Relaxed structures: AlTaO4

One point defect at a time was put into AlTaO4: O vacancy (next to 2 Al and 1 Ta); O vacancy (next to 1 Al and 2 Ta); Ta vacancy. The perfect cell has 48 atoms. Its lattice was held, and the atoms relaxed.

A neutral O vacancy (next to 2 Al and 1 Ta) in AlTaO4 (Pbcn), 48-atom cell, relaxed in r2SCAN:
47
Lattice="-4.4747 0 -4.7576 4.4747 0 -4.7576 0 -11.2962 0" pbc="T T T"
Ta 0.004 -9.4 -8.317
Al -0.008 -6.386 -8.314
O -1.2 -10.652 -7.502
O -1.027 -7.765 -7.506
O -1.046 -4.997 -7.496
O -1.23 -2.112 -7.521
O 1.234 -9.193 -6.763
O 1.03 -6.297 -6.76
O 1.011 -3.529 -6.752
O 1.199 -0.648 -6.784
Al 2.314 -10.553 -6.028
Ta 2.252 -7.548 -5.958
Al -2.235 -10.563 -5.944
Ta -2.239 -7.546 -5.933
Al 0.002 -4.912 -5.942
Ta 0.012 -1.897 -5.947
O -1.237 -9.19 -5.124
O 3.236 -9.173 -5.134
O -1.058 -6.291 -5.117
O 3.423 -6.292 -5.111
O -1.011 -3.53 -5.142
O 3.463 -3.53 -5.141
O -1.187 -0.638 -5.119
O 3.295 -0.641 -5.139
O 1.194 -10.669 -4.409
O -3.273 -10.644 -4.382
O -3.476 -7.764 -4.368
O 0.971 -7.767 -4.361
O -3.437 -4.999 -4.384
O 1.036 -4.999 -4.382
O -3.241 -2.11 -4.379
O 1.231 -2.11 -4.376
Ta 0.047 -9.427 -3.59
Al -0.015 -6.39 -3.556
Ta 2.239 -3.751 -3.567
Ta -2.237 -3.747 -3.573
Al -2.23 -0.726 -3.57
Al 2.25 -0.734 -3.579
O -1.219 -2.109 -2.766
O -1.033 -7.756 -2.746
O -1.047 -4.995 -2.739
O 1.204 -9.2 -1.999
O 1.035 -6.301 -2.002
O 1.012 -3.535 -1.991
O 1.178 -0.63 -2.027
Al -0.003 -4.915 -1.183
Ta 0.008 -1.904 -1.196

A neutral O vacancy (next to 2 Al and 1 Ta) in AlTaO4 (Pbcn), 48-atom cell, relaxed in PBEsol:
47
Lattice="-4.4718 0 -4.7634 4.4718 0 -4.7634 0 -11.2911 0" pbc="T T T"
Ta 0.004 -9.391 -8.326
Al -0.01 -6.383 -8.323
O -1.2 -10.644 -7.512
O -1.032 -7.766 -7.513
O -1.048 -4.993 -7.505
O -1.23 -2.117 -7.528
O 1.239 -9.185 -6.779
O 1.03 -6.299 -6.765
O 1.012 -3.524 -6.761
O 1.19 -0.651 -6.791
Al -2.235 -10.561 -5.951
Al 2.325 -10.55 -6.045
Ta 2.255 -7.551 -5.972
Ta 0.013 -1.902 -5.954
Ta -2.239 -7.548 -5.938
Al 0.002 -4.91 -5.949
O -1.237 -9.183 -5.127
O 3.238 -9.163 -5.142
O -1.059 -6.291 -5.123
O 3.417 -6.293 -5.117
O -1.014 -3.527 -5.147
O 3.459 -3.525 -5.144
O -1.183 -0.639 -5.128
O 3.296 -0.644 -5.143
O 1.194 -10.657 -4.418
O -3.272 -10.635 -4.386
O -3.473 -7.764 -4.374
O 0.967 -7.775 -4.367
O -3.434 -4.996 -4.386
O 1.037 -4.997 -4.386
O -3.239 -2.111 -4.385
O 1.226 -2.113 -4.381
Ta 0.054 -9.407 -3.602
Al -0.016 -6.382 -3.56
Ta -2.236 -3.736 -3.578
Ta 2.238 -3.743 -3.57
Al -2.216 -0.715 -3.567
Al 2.248 -0.733 -3.584
O -1.033 -7.758 -2.752
O -1.215 -2.115 -2.764
O -1.05 -4.991 -2.741
O 1.196 -9.193 -2.002
O 1.034 -6.301 -2.005
O 1.014 -3.531 -1.993
O 1.171 -0.629 -2.031
Al -0.004 -4.913 -1.183
Ta 0.011 -1.91 -1.194

A neutral O vacancy (next to 1 Al and 2 Ta) in AlTaO4 (Pbcn), 48-atom cell, relaxed in r2SCAN:
47
Lattice="-4.4747 0 -4.7576 4.4747 0 -4.7576 0 -11.2962 0" pbc="T T T"
Ta -0.002 -9.398 -8.326
Al 0.002 -6.384 -8.337
O -1.188 -10.653 -7.503
O -1.012 -7.761 -7.528
O -1.027 -4.998 -7.52
O -1.198 -2.14 -7.549
O 1.224 -9.177 -6.754
O 1.045 -6.298 -6.778
O 1.194 -0.643 -6.769
O 1.02 -3.542 -6.745
Ta -2.247 -7.541 -5.958
Al 0.004 -4.918 -5.95
Ta 0.003 -1.908 -5.958
Al -2.233 -10.568 -5.949
Al 2.227 -10.554 -5.945
Ta 2.239 -7.541 -5.944
O -1.225 -9.185 -5.14
O 3.245 -9.18 -5.141
O -1.043 -6.297 -5.128
O 3.423 -6.27 -5.127
O -1.014 -3.536 -5.145
O -1.194 -0.665 -5.116
O 3.267 -0.639 -5.113
O -3.281 -10.653 -4.396
O 1.19 -10.656 -4.385
O -3.467 -7.76 -4.381
O 1.011 -7.762 -4.369
O -3.442 -4.982 -4.394
O 1.049 -5.004 -4.404
O -3.263 -2.125 -4.359
O 1.25 -2.148 -4.399
Ta -0.004 -9.4 -3.573
Al -0.002 -6.384 -3.562
Ta -2.241 -3.749 -3.571
Al 2.242 -0.756 -3.571
Al -2.241 -0.736 -3.563
Ta 2.211 -3.771 -3.531
O -1.008 -7.762 -2.757
O -1.035 -4.994 -2.751
O -1.193 -10.652 -2.739
O -1.229 -2.122 -2.731
O 1.23 -9.184 -1.994
O 1.044 -6.276 -2.007
O 1.03 -3.509 -1.994
O 1.23 -0.679 -2.021
Al -0.032 -4.845 -1.175
Ta -0.02 -1.876 -1.172

A neutral O vacancy (next to 1 Al and 2 Ta) in AlTaO4 (Pbcn), 48-atom cell, relaxed in PBEsol:
47
Lattice="-4.4718 0 -4.7634 4.4718 0 -4.7634 0 -11.2911 0" pbc="T T T"
Ta -0.001 -9.388 -8.337
Al 0.002 -6.382 -8.347
O -1.19 -2.144 -7.562
O -1.185 -10.647 -7.514
O -1.015 -7.763 -7.536
O -1.028 -4.995 -7.529
O 1.219 -9.17 -6.763
O 1.046 -6.298 -6.786
O 1.024 -3.537 -6.754
O 1.193 -0.645 -6.778
Al -2.227 -10.56 -5.956
Al 2.224 -10.549 -5.953
Ta -2.249 -7.54 -5.968
Ta 2.237 -7.544 -5.951
Al 0.004 -4.917 -5.957
Ta 0.005 -1.915 -5.969
O -1.016 -3.529 -5.151
O -1.221 -9.175 -5.145
O 3.244 -9.173 -5.146
O -1.045 -6.298 -5.133
O 3.414 -6.272 -5.13
O -1.191 -0.669 -5.124
O 3.269 -0.638 -5.122
O 1.187 -10.652 -4.389
O -3.281 -10.647 -4.403
O -3.463 -7.762 -4.387
O 1.013 -7.762 -4.373
O -3.44 -4.978 -4.395
O 1.049 -4.999 -4.409
O 1.254 -2.156 -4.411
O -3.268 -2.131 -4.368
Ta -0.003 -9.39 -3.579
Al -0.003 -6.381 -3.562
Ta -2.24 -3.743 -3.577
Al 2.245 -0.757 -3.578
Al -2.239 -0.735 -3.569
Ta 2.203 -3.766 -3.527
O -1.01 -7.764 -2.758
O -1.036 -4.99 -2.757
O -1.189 -10.646 -2.743
O -1.223 -2.126 -2.732
O 1.228 -9.176 -1.997
O 1.042 -6.268 -2.002
O 1.039 -3.497 -1.997
O 1.229 -0.683 -2.025
Al -0.048 -4.83 -1.168
Ta -0.016 -1.871 -1.178

A neutral Ta vacancy in AlTaO4 (Pbcn), 48-atom cell, spin-polarized, relaxed in r2SCAN:
47
Lattice="-4.4747 0 -4.7576 4.4747 0 -4.7576 0 -11.2962 0" pbc="T T T"
Al -0.027 -6.389 -8.337
Ta 0.108 -9.389 -8.154
O -1.209 -10.643 -7.486
O -1.034 -7.767 -7.521
O -1.1 -4.989 -7.525
O -1.217 -2.113 -7.519
O 0.988 -6.221 -6.807
O 1.008 -3.52 -6.764
O 1.214 -0.683 -6.772
O 1.168 -9.324 -6.693
Al 2.291 -10.533 -5.972
Al -0.009 -4.883 -5.976
Al -2.266 -10.573 -5.942
Ta -2.267 -7.553 -5.942
Ta 0.012 -1.884 -5.94
O 3.403 -9.272 -5.193
O -1.044 -6.285 -5.172
O -1.007 -3.524 -5.158
O -1.26 -9.176 -5.135
O 3.435 -6.223 -5.107
O 3.455 -3.516 -5.15
O 3.306 -0.674 -5.135
O -1.177 -0.62 -5.116
O -3.275 -10.654 -4.383
O 1.292 -10.661 -4.421
O -3.454 -7.748 -4.359
O -3.418 -4.984 -4.385
O 1.047 -4.975 -4.409
O -3.239 -2.107 -4.395
O 1.228 -2.086 -4.369
O 0.82 -7.789 -4.159
Ta 0.045 -9.507 -3.629
Al -0.001 -6.261 -3.594
Ta -2.251 -3.722 -3.59
Ta 2.23 -3.715 -3.581
Al -2.246 -0.733 -3.576
Al 2.301 -0.729 -3.57
O -0.944 -7.774 -2.924
O -1.063 -4.975 -2.761
O -1.214 -2.105 -2.783
O -1.187 -10.674 -2.745
O 1.175 -9.205 -1.971
O 0.954 -6.309 -1.972
O 1.002 -3.54 -1.999
O 1.204 -0.644 -2.037
Al -0.032 -4.889 -1.186
Ta 0.006 -1.894 -1.225

A neutral Ta vacancy in AlTaO4 (Pbcn), 48-atom cell, spin-polarized, relaxed in PBEsol:
47
Lattice="-4.4718 0 -4.7634 4.4718 0 -4.7634 0 -11.2911 0" pbc="T T T"
Al -0.016 -6.368 -8.349
Ta 0.097 -9.378 -8.23
O -1.197 -10.649 -7.518
O -1.009 -7.741 -7.507
O -1.092 -4.969 -7.52
O -1.221 -2.115 -7.525
O 1.006 -6.209 -6.836
O 1.018 -3.51 -6.771
O 1.198 -0.679 -6.782
O 1.146 -9.298 -6.729
Al -2.247 -10.572 -5.965
Al 2.241 -10.515 -5.965
Ta -2.247 -7.55 -5.98
Al 0.011 -4.895 -5.979
Ta 0.004 -1.896 -5.951
O -1.247 -9.182 -5.16
O -1.022 -6.296 -5.172
O -0.999 -3.526 -5.157
O 3.454 -3.505 -5.151
O 3.451 -6.209 -5.103
O 3.29 -0.678 -5.143
O -1.175 -0.625 -5.122
O 3.263 -9.299 -5.047
O 1.249 -10.658 -4.417
O -3.259 -10.649 -4.4
O -3.497 -7.762 -4.411
O -3.391 -4.974 -4.403
O 1.048 -4.983 -4.404
O -3.237 -2.11 -4.398
O 1.219 -2.096 -4.377
O 0.874 -7.786 -4.203
Ta -0.012 -9.47 -3.604
Al -0.016 -6.291 -3.576
Ta -2.238 -3.717 -3.584
Ta 2.227 -3.718 -3.585
Al -2.246 -0.734 -3.575
Al 2.275 -0.734 -3.583
O -0.882 -7.8 -2.942
O -1.059 -4.977 -2.756
O -1.21 -2.103 -2.784
O -1.204 -10.662 -2.723
O 1.219 -9.189 -1.998
O 1.003 -6.285 -1.982
O 1 -3.528 -2.005
O 1.199 -0.643 -2.036
Al -0.023 -4.889 -1.183
Ta 0.005 -1.893 -1.216
